Computed properties of Cd3HgSTeSe2 (Cm)

Cd3HgSTeSe2 was built from Cd3HgSTe3 (R3m; itself made from CdTe by substitution) by replacing 66.7% of the Te by Se in an ordered pattern.

PBEsol: plane-wave DFT (our DFT code), gave the structure
PET-OMat-S+D3(BJ): machine-learned potential, relaxed for itself
revPBE: plane-wave DFT (ABINIT), at the PBEsol geometry

Computing times, on virtual CPUs of a shared Intel Xeon (Granite Rapids) server
Method | k-points | One run
PBEsol (our DFT code) | 4×4×4 | 94 s on 1 CPU
revPBE (ABINIT) | 4×4×4 | not given
PET-OMat-S+D3(BJ) | n/a | under 1 s on 1 CPU
One run is the wall time to compute the 8-atom cell from scratch, at fixed geometry with those k-points, plus any analysis of its bands, orbitals and charges, which differs between methods.

Spin-orbit coupling is left out of the properties listed below, though the crystal holds Hg and Te. The formation energy's elemental references include the S8 molecule.

The crystal is monoclinic (Cm). Its primitive cell in extended XYZ format, in Å:
8
Lattice="4.3403 2.4974 3.5341 -4.3403 2.4974 3.5341 0 -5.0052 3.5415" pbc="T T T"
S 0 0.006 7.954
Cd -2.014 3.753 5.329
Cd 2.014 3.753 5.329
Cd 0 2.44 8.719
Se -2.18 1.267 4.431
Se 2.18 1.267 4.431
Te 0 -2.557 4.419
Hg 0 0.03 5.355

Property | PBEsol | PET-OMat-S+D3(BJ) | revPBE
Band gap (eV) | 0.08 | n/a | 0.29
Formation energy (eV/atom) | −0.432 | −0.420 | n/a
Volume per atom (Å³) | 28.79 | 29.36 | n/a
Bulk modulus (GPa) | 50 | 46 | n/a
Shear modulus (GPa) | 14 | 13 | n/a
Debye temperature from elasticity (K) | 168 | 161 | n/a

The PBEsol gap is so narrow that the bands may be crossed or inverted. The force field Stillinger-Weber disagrees on the Debye temperature from elasticity, giving 224 K.

At 0 K, PBEsol finds no imaginary vibration at the zone centre. Its PBEsol energy of mixing from Cd3HgSTe3 and Cd3HgSSe3 in the R3m structure is +8 meV/atom.